Hf2V3N5 (R-3m)

This crystal was modelled from Hf2Nb3N5 (R-3m; itself made from NbN by substitution) by replacing Nb by W, then replacing W by V.

Quantum ESPRESSO relaxed the cell in PBEsol, with GBRV 1.5 ultrasoft PBEsol pseudopotentials, cutoffs of 50 Ry for the orbitals and 400 Ry for the density, and Gaussian smearing of 0.1 eV. A copy was also relaxed with the machine-learned potential MACE-MPA-0.

Computing times, on virtual CPUs of a shared server
Method | k-points | One run
PBEsol (Quantum ESPRESSO) | 11×11×11 | 7.7 min on 8 CPUs
LAK (VASP) | 11×11×11 | not given
MACE-MPA-0 | n/a | under 1 s on 1 CPU
One run is the wall time to compute the 10-atom cell from scratch, at fixed geometry with those k-points, plus any analysis of its bands, orbitals and charges, which differs between methods.

A machine-learned potential finds that this structure, once disturbed, distorts and gains at least 8 meV per atom. The density of states is a broadened average over interpolated bands, and can be 20% or more from the value at the Fermi level itself.

data_Hf2V3N5
_symmetry_space_group_name_H-M 'R-3m'
_symmetry_Int_Tables_number 166
_cell_length_a 3.031
_cell_length_b 3.031
_cell_length_c 36.293
_cell_angle_alpha 90
_cell_angle_beta 90
_cell_angle_gamma 120
loop_
_atom_site_label
_atom_site_fract_x
_atom_site_fract_y
_atom_site_fract_z
N1 0 0 0.1971
N2 0 0 0.4073
N3 0 0 0
V1 0 0 0.1052
V2 0 0 0.5
Hf1 0 0 0.2959

Property | Method and value
Formation energy (eV/atom) | PBEsol gives −1.429, MACE-MPA-0 gives −1.335
Volume per atom (Å³) | PBEsol gives 9.62, MACE-MPA-0 gives 9.93
Bulk modulus (GPa) | MACE-MPA-0 gives 253
Density of states at E_F (states/eV per atom) | PBEsol gives 0.66

It has no band gap in PBEsol, and the states at the Fermi level are mainly V d.

At 0 K, MACE-MPA-0 finds no imaginary vibration in a supercell of 40 atoms.